Relaxed structures: Al4Sb3P

The amount of Si in Al4Sb3P was varied, by putting it in place of one Sb atom in cells of 64, 32 and 16 atoms. In each cell the atoms and the lattice relaxed.

Al4Sb3P (P-43m), relaxed in vdW-DF3-opt2 (Quantum ESPRESSO):
{"group": "P-43m", "cell": {"a": 6.004}, "sites": [["Al", "4e", 0.2644, 0.2644, 0.7356], ["P", "1b", 0.5, 0.5, 0.5], ["Sb", "3d", 0, 0, 0.5]]}

Si substituting for Sb in Al4Sb3P (P-43m), 4.17% Si, relaxed in r2SCAN (our DFT code):
{"group": "P-42m", "cell": {"a": 11.964, "c": 11.969}, "sites": [["Al", "4n", 0.1324, 0.1324, 0.382], ["Al", "4n", 0.1335, 0.1335, 0.8832], ["Al", "4n", 0.3677, 0.3677, 0.3814], ["Al", "4n", 0.3769, 0.3769, 0.8921], ["Al", "8o", 0.1333, 0.368, 0.6187], ["Al", "8o", 0.1335, 0.368, 0.1178], ["P", "4n", 0.2501, 0.2501, 0.5], ["P", "4n", 0.252, 0.252, 0.9997], ["Sb", "1a", 0, 0, 0], ["Sb", "1b", 0.5, 0.5, 0.5], ["Sb", "1c", 0, 0, 0.5], ["Sb", "2e", 0, 0.5, 0], ["Sb", "2f", 0, 0.5, 0.5], ["Sb", "8o", 0.0002, 0.2503, 0.7504], ["Sb", "8o", 0.2525, 0.4988, 0.752], ["Si", "1d", 0.5, 0.5, 0]]}

Si substituting for Sb in Al4Sb3P (P-43m), 4.17% Si, relaxed in PBEsol (our DFT code):
{"group": "P-42m", "cell": {"a": 11.928, "c": 11.932}, "sites": [["Al", "4n", 0.1325, 0.1325, 0.382], ["Al", "4n", 0.1336, 0.1336, 0.8833], ["Al", "4n", 0.3676, 0.3676, 0.3814], ["Al", "4n", 0.3769, 0.3769, 0.8925], ["Al", "8o", 0.1334, 0.368, 0.6186], ["Al", "8o", 0.1337, 0.3679, 0.1177], ["P", "4n", 0.2501, 0.2501, 0.4999], ["P", "4n", 0.2521, 0.2521, 0.9995], ["Sb", "1a", 0, 0, 0], ["Sb", "1b", 0.5, 0.5, 0.5], ["Sb", "1c", 0, 0, 0.5], ["Sb", "2e", 0, 0.5, 0], ["Sb", "2f", 0, 0.5, 0.5], ["Sb", "8o", 0.0002, 0.2503, 0.7505], ["Sb", "8o", 0.2527, 0.4986, 0.7521], ["Si", "1d", 0.5, 0.5, 0]]}

Si substituting for Sb in Al4Sb3P (P-43m), 4.17% Si, relaxed in HSE06 (VASP):
{"group": "P-42m", "cell": {"a": 11.949, "c": 11.944}, "sites": [["Al", "4n", 0.1325, 0.1325, 0.3821], ["Al", "4n", 0.1335, 0.1335, 0.8832], ["Al", "4n", 0.3676, 0.3676, 0.3814], ["Al", "4n", 0.3768, 0.3768, 0.8922], ["Al", "8o", 0.1334, 0.368, 0.6186], ["Al", "8o", 0.1336, 0.3679, 0.1177], ["P", "4n", 0.2501, 0.2501, 0.5], ["P", "4n", 0.252, 0.252, 0.9996], ["Sb", "1a", 0, 0, 0], ["Sb", "1b", 0.5, 0.5, 0.5], ["Sb", "1c", 0, 0, 0.5], ["Sb", "2e", 0, 0.5, 0], ["Sb", "2f", 0, 0.5, 0.5], ["Sb", "8o", 0.0002, 0.2503, 0.7504], ["Sb", "8o", 0.2525, 0.4988, 0.752], ["Si", "1d", 0.5, 0.5, 0]]}

Si substituting for Sb in Al4Sb3P (P-43m), 4.17% Si, relaxed in LDA (CP2K):
{"group": "P-42m", "cell": {"a": 11.827, "c": 11.829}, "sites": [["Al", "4n", 0.1322, 0.1322, 0.3817], ["Al", "4n", 0.1332, 0.1332, 0.883], ["Al", "4n", 0.368, 0.368, 0.381], ["Al", "4n", 0.3769, 0.3769, 0.8921], ["Al", "8o", 0.1331, 0.3683, 0.6188], ["Al", "8o", 0.1333, 0.3682, 0.1181], ["P", "4n", 0.2501, 0.2501, 0.4998], ["P", "4n", 0.252, 0.252, 0.9996], ["Sb", "1a", 0, 0, 0], ["Sb", "1b", 0.5, 0.5, 0.5], ["Sb", "1c", 0, 0, 0.5], ["Sb", "2e", 0, 0.5, 0], ["Sb", "2f", 0, 0.5, 0.5], ["Sb", "8o", 0.0002, 0.2503, 0.7504], ["Sb", "8o", 0.2526, 0.4986, 0.7521], ["Si", "1d", 0.5, 0.5, 0]]}

Si substituting for Sb in Al4Sb3P (P-43m), 8.33% Si, relaxed in r2SCAN (our DFT code):
{"group": "I-42m", "cell": {"a": 11.929, "c": 11.946}, "sites": [["Al", "8i", 0.1232, 0.1232, 0.3918], ["Al", "8i", 0.1337, 0.1337, 0.8824], ["Al", "16j", 0.1331, 0.3667, 0.6186], ["P", "8i", 0.248, 0.248, 0.4996], ["Sb", "2a", 0, 0, 0], ["Sb", "4c", 0, 0.5, 0], ["Sb", "16j", 0.001, 0.2478, 0.2515], ["Si", "2b", 0, 0, 0.5]]}

Si substituting for Sb in Al4Sb3P (P-43m), 8.33% Si, relaxed in PBEsol (our DFT code):
{"group": "I-42m", "cell": {"a": 11.892, "c": 11.911}, "sites": [["Al", "8i", 0.1232, 0.1232, 0.3921], ["Al", "8i", 0.1338, 0.1338, 0.8824], ["Al", "16j", 0.1331, 0.3665, 0.6185], ["P", "8i", 0.2478, 0.2478, 0.4994], ["Sb", "2a", 0, 0, 0], ["Sb", "4c", 0, 0.5, 0], ["Sb", "16j", 0.0013, 0.2476, 0.2516], ["Si", "2b", 0, 0, 0.5]]}

Si substituting for Sb in Al4Sb3P (P-43m), 8.33% Si, relaxed in HSE06 (VASP):
{"group": "I-42m", "cell": {"a": 11.919, "c": 11.922}, "sites": [["Al", "8i", 0.1233, 0.1233, 0.3921], ["Al", "8i", 0.1338, 0.1338, 0.8824], ["Al", "16j", 0.1332, 0.3667, 0.6186], ["P", "8i", 0.248, 0.248, 0.4996], ["Sb", "2a", 0, 0, 0], ["Sb", "4c", 0, 0.5, 0], ["Sb", "16j", 0.0011, 0.2477, 0.2516], ["Si", "2b", 0, 0, 0.5]]}

Si substituting for Sb in Al4Sb3P (P-43m), 8.33% Si, relaxed in LDA (CP2K):
{"group": "I-42m", "cell": {"a": 11.793, "c": 11.804}, "sites": [["Al", "8i", 0.1232, 0.1232, 0.3916], ["Al", "8i", 0.1334, 0.1334, 0.882], ["Al", "16j", 0.1328, 0.3669, 0.6188], ["P", "8i", 0.248, 0.248, 0.4994], ["Sb", "2a", 0, 0, 0], ["Sb", "4c", 0, 0.5, 0], ["Sb", "16j", 0.0012, 0.2477, 0.2516], ["Si", "2b", 0, 0, 0.5]]}

Si substituting for Sb in Al4Sb3P (P-43m), 16.7% Si, relaxed in r2SCAN (our DFT code):
{"group": "I-4m2", "cell": {"a": 8.385, "c": 11.914}, "sites": [["Al", "8i", 0, 0.2332, 0.8688], ["Al", "8i", 0, 0.2492, 0.3585], ["P", "4e", 0, 0, 0.2504], ["Sb", "2d", 0, 0.5, 0.75], ["Sb", "8g", 0.2471, 0.2471, 0.5], ["Si", "2c", 0, 0.5, 0.25]]}

Si substituting for Sb in Al4Sb3P (P-43m), 16.7% Si, relaxed in PBEsol (our DFT code):
{"group": "I-4m2", "cell": {"a": 8.357, "c": 11.876}, "sites": [["Al", "8i", 0, 0.2328, 0.869], ["Al", "8i", 0, 0.2494, 0.3581], ["P", "4e", 0, 0, 0.2508], ["Sb", "2d", 0, 0.5, 0.75], ["Sb", "8g", 0.2465, 0.2465, 0.5], ["Si", "2c", 0, 0.5, 0.25]]}

Si substituting for Sb in Al4Sb3P (P-43m), 16.7% Si, relaxed in vdW-DF3-opt2 (Quantum ESPRESSO):
{"group": "I-4m2", "cell": {"a": 8.393, "c": 11.931}, "sites": [["Al", "8i", 0, 0.233, 0.869], ["Al", "8i", 0, 0.2497, 0.3583], ["P", "4e", 0, 0, 0.2508], ["Sb", "2d", 0, 0.5, 0.75], ["Sb", "8g", 0.2468, 0.2468, 0.5], ["Si", "2c", 0, 0.5, 0.25]]}

Si substituting for Sb in Al4Sb3P (P-43m), 16.7% Si, relaxed in HSE06 (VASP):
{"group": "I-4m2", "cell": {"a": 8.374, "c": 11.898}, "sites": [["Al", "8i", 0, 0.2333, 0.8687], ["Al", "8i", 0, 0.2488, 0.3584], ["P", "4e", 0, 0, 0.2505], ["Sb", "2d", 0, 0.5, 0.75], ["Sb", "8g", 0.2472, 0.2472, 0.5], ["Si", "2c", 0, 0.5, 0.25]]}

Si substituting for Sb in Al4Sb3P (P-43m), 16.7% Si, relaxed in LDA (CP2K):
{"group": "I-4m2", "cell": {"a": 8.29, "c": 11.769}, "sites": [["Al", "8i", 0, 0.2336, 0.8693], ["Al", "8i", 0, 0.2495, 0.3586], ["P", "4e", 0, 0, 0.2506], ["Sb", "2d", 0, 0.5, 0.75], ["Sb", "8g", 0.2468, 0.2468, 0.5], ["Si", "2c", 0, 0.5, 0.25]]}
